Relaxed structures: Y2Ni2Ga3

In Y2Ni2Ga3, every Ni atom was replaced by Ru or Pt. Each began in the structure of Y2Ni2Ga3, and the atoms and the lattice relaxed within its symmetry.

Y2Ni2Ga3 (C2/m), relaxed in GAM (VASP):
{"group": "C2/m", "cell": {"a": 9.852, "b": 4.164, "c": 6.742, "beta": 114.68}, "sites": [["Ga", "2a", 0, 0, 0], ["Ga", "4i", 0.1281, 0, 0.4403], ["Ni", "4i", 0.1323, 0.5, 0.211], ["Y", "4i", 0.1465, 0.5, 0.7773]]}

Y2Ru2Ga3 (C2/m), relaxed in PBEsol (GPAW):
{"group": "C2/m", "cell": {"a": 9.844, "b": 4.017, "c": 7.032, "beta": 113.18}, "sites": [["Ga", "2a", 0, 0, 0], ["Ga", "4i", 0.134, 0, 0.4466], ["Ru", "4i", 0.1279, 0.5, 0.2032], ["Y", "4i", 0.149, 0.5, 0.7665]]}

Y2Ru2Ga3 (C2/m), relaxed in GAM (VASP):
{"group": "C2/m", "cell": {"a": 9.925, "b": 4.147, "c": 6.951, "beta": 112.06}, "sites": [["Ga", "2a", 0, 0, 0], ["Ga", "4i", 0.1298, 0, 0.4414], ["Ru", "4i", 0.1335, 0.5, 0.2017], ["Y", "4i", 0.1453, 0.5, 0.7646]]}

Y2Pt2Ga3 (C2/m), relaxed in PBEsol (GPAW):
{"group": "C2/m", "cell": {"a": 9.968, "b": 4.297, "c": 6.609, "beta": 113.18}, "sites": [["Ga", "2a", 0, 0, 0], ["Ga", "4i", 0.1155, 0, 0.4416], ["Pt", "4i", 0.139, 0.5, 0.2182], ["Y", "4i", 0.1517, 0.5, 0.7743]]}

Y2Pt2Ga3 (C2/m), relaxed in GAM (VASP):
{"group": "C2/m", "cell": {"a": 9.972, "b": 4.444, "c": 6.665, "beta": 112.54}, "sites": [["Ga", "2a", 0, 0, 0], ["Ga", "4i", 0.1143, 0, 0.4378], ["Pt", "4i", 0.1373, 0.5, 0.2189], ["Y", "4i", 0.1516, 0.5, 0.77]]}

Y2Pt2Ga3 (C2/m), held on the lattice of Y2Ni2Ga3, relaxed in r2SCAN (VASP):
{"group": "C2/m", "cell": {"a": 10.104, "b": 4.008, "c": 6.771, "beta": 116.86}, "sites": [["Ga", "2a", 0, 0, 0], ["Ga", "4i", 0.116, 0, 0.4382], ["Pt", "4i", 0.1439, 0.5, 0.2159], ["Y", "4i", 0.1462, 0.5, 0.7757]]}

Y2Pt2Ga3 (C2/m), held on the lattice of Y2Ni2Ga3, relaxed in PBEsol (GPAW):
{"group": "C2/m", "cell": {"a": 9.934, "b": 4.016, "c": 6.692, "beta": 116.21}, "sites": [["Ga", "2a", 0, 0, 0], ["Ga", "4i", 0.114, 0, 0.4397], ["Pt", "4i", 0.1426, 0.5, 0.2166], ["Y", "4i", 0.1479, 0.5, 0.7766]]}

Y2Pt2Ga3 (C2/m), held on the lattice of Y2Ni2Ga3, relaxed in GAM (VASP):
{"group": "C2/m", "cell": {"a": 9.853, "b": 4.164, "c": 6.741, "beta": 114.67}, "sites": [["Ga", "2a", 0, 0, 0], ["Ga", "4i", 0.1131, 0, 0.4364], ["Pt", "4i", 0.1397, 0.5, 0.2172], ["Y", "4i", 0.1491, 0.5, 0.773]]}
